Relaxed structures: V6RhPt

In V6RhPt, one Rh atom in 4 was replaced by Fe or Co. All runs used one cell of 32 atoms, in which the atoms and the lattice relaxed.

V6RhPt (Pm-3), relaxed in HSE03:
{"group": "Pm-3", "cell": {"a": 4.745}, "sites": [["Pt", "1b", 0.5, 0.5, 0.5], ["Rh", "1a", 0, 0, 0], ["V", "6f", 0, 0.5, 0.2479]]}

Fe substituting for Rh in V6RhPt (Pm-3), 1 in 4, relaxed in r2SCAN:
{"group": "Im-3", "cell": {"a": 9.5}, "sites": [["Fe", "2a", 0, 0, 0], ["Pt", "8c", 0.25, 0.25, 0.25], ["Rh", "6b", 0, 0, 0.5], ["V", "24g", 0, 0.1232, 0.2447], ["V", "24g", 0, 0.3763, 0.25]]}

Fe substituting for Rh in V6RhPt (Pm-3), 1 in 4, relaxed in PBEsol:
{"group": "Im-3", "cell": {"a": 9.444}, "sites": [["Fe", "2a", 0, 0, 0], ["Pt", "8c", 0.25, 0.25, 0.25], ["Rh", "6b", 0, 0, 0.5], ["V", "24g", 0, 0.1229, 0.2448], ["V", "24g", 0, 0.3763, 0.2501]]}

Fe substituting for Rh in V6RhPt (Pm-3), 1 in 4, relaxed in HSE06:
{"group": "Im-3", "cell": {"a": 9.451}, "sites": [["Fe", "2a", 0, 0, 0], ["Pt", "8c", 0.25, 0.25, 0.25], ["Rh", "6b", 0, 0, 0.5], ["V", "24g", 0, 0.1235, 0.2432], ["V", "24g", 0, 0.3773, 0.2498]]}

Fe substituting for Rh in V6RhPt (Pm-3), 1 in 4, relaxed in HSE03:
{"group": "Im-3", "cell": {"a": 9.458}, "sites": [["Fe", "2a", 0, 0, 0], ["Pt", "8c", 0.25, 0.25, 0.25], ["Rh", "6b", 0, 0, 0.5], ["V", "24g", 0, 0.1234, 0.2436], ["V", "24g", 0, 0.3771, 0.2498]]}

Co substituting for Rh in V6RhPt (Pm-3), 1 in 4, relaxed in r2SCAN:
{"group": "Im-3", "cell": {"a": 9.501}, "sites": [["Co", "2a", 0, 0, 0], ["Pt", "8c", 0.25, 0.25, 0.25], ["Rh", "6b", 0, 0, 0.5], ["V", "24g", 0, 0.1231, 0.2455], ["V", "24g", 0, 0.3763, 0.25]]}

Co substituting for Rh in V6RhPt (Pm-3), 1 in 4, relaxed in PBEsol:
{"group": "Im-3", "cell": {"a": 9.444}, "sites": [["Co", "2a", 0, 0, 0], ["Pt", "8c", 0.25, 0.25, 0.25], ["Rh", "6b", 0, 0, 0.5], ["V", "24g", 0, 0.1229, 0.2456], ["V", "24g", 0, 0.3764, 0.2501]]}

Co substituting for Rh in V6RhPt (Pm-3), 1 in 4, relaxed in HSE06:
{"group": "Im-3", "cell": {"a": 9.453}, "sites": [["Co", "2a", 0, 0, 0], ["Pt", "8c", 0.25, 0.25, 0.25], ["Rh", "6b", 0, 0, 0.5], ["V", "24g", 0, 0.1232, 0.2452], ["V", "24g", 0, 0.3769, 0.2498]]}

Co substituting for Rh in V6RhPt (Pm-3), 1 in 4, relaxed in HSE03:
{"group": "Im-3", "cell": {"a": 9.46}, "sites": [["Co", "2a", 0, 0, 0], ["Pt", "8c", 0.25, 0.25, 0.25], ["Rh", "6b", 0, 0, 0.5], ["V", "24g", 0, 0.1231, 0.2454], ["V", "24g", 0, 0.3767, 0.2498]]}
